Relaxed structures: PbS

In PbS, one S atom in 16 was replaced by P, Se or Sb. All runs used one cell of 32 atoms, in which the atoms and the lattice relaxed.

Sb substituting for S in PbS (Fm-3m), 1 in 16, relaxed in PBE (VASP):
{"group": "Im-3m", "cell": {"a": 12.064}, "sites": [["Pb", "8c", 0.25, 0.25, 0.25], ["Pb", "12d", 0, 0.25, 0.5], ["Pb", "12e", 0, 0, 0.257], ["S", "6b", 0, 0, 0.5], ["S", "24h", 0, 0.251, 0.251], ["Sb", "2a", 0, 0, 0]]}
